Relaxed structures: NiCuAl2

The amount of Pt in NiCuAl2 was varied, by putting it in place of one Ni atom in cells of 32 and 16 atoms. In each cell the atoms and the lattice relaxed.

Pt substituting for Ni in NiCuAl2 (P4/mmm), 12.5% Pt, relaxed in PBEsol (VASP):
{"group": "I4/mmm", "cell": {"a": 8.239, "c": 11.755}, "sites": [["Al", "16n", 0, 0.2492, 0.3807], ["Al", "16n", 0, 0.2566, 0.1224], ["Cu", "4d", 0, 0.5, 0.25], ["Cu", "4e", 0, 0, 0.251], ["Cu", "8f", 0.25, 0.25, 0.25], ["Ni", "2b", 0, 0, 0.5], ["Ni", "4c", 0, 0.5, 0], ["Ni", "8h", 0.2489, 0.2489, 0.5], ["Pt", "2a", 0, 0, 0]]}

Pt substituting for Ni in NiCuAl2 (P4/mmm), 25% Pt, relaxed in PBEsol (VASP):
{"group": "I4/mmm", "cell": {"a": 5.853, "c": 11.793}, "sites": [["Al", "16m", 0.2421, 0.2421, 0.3781], ["Cu", "4d", 0, 0.5, 0.25], ["Cu", "4e", 0, 0, 0.2442], ["Ni", "2b", 0, 0, 0.5], ["Ni", "4c", 0, 0.5, 0], ["Pt", "2a", 0, 0, 0]]}
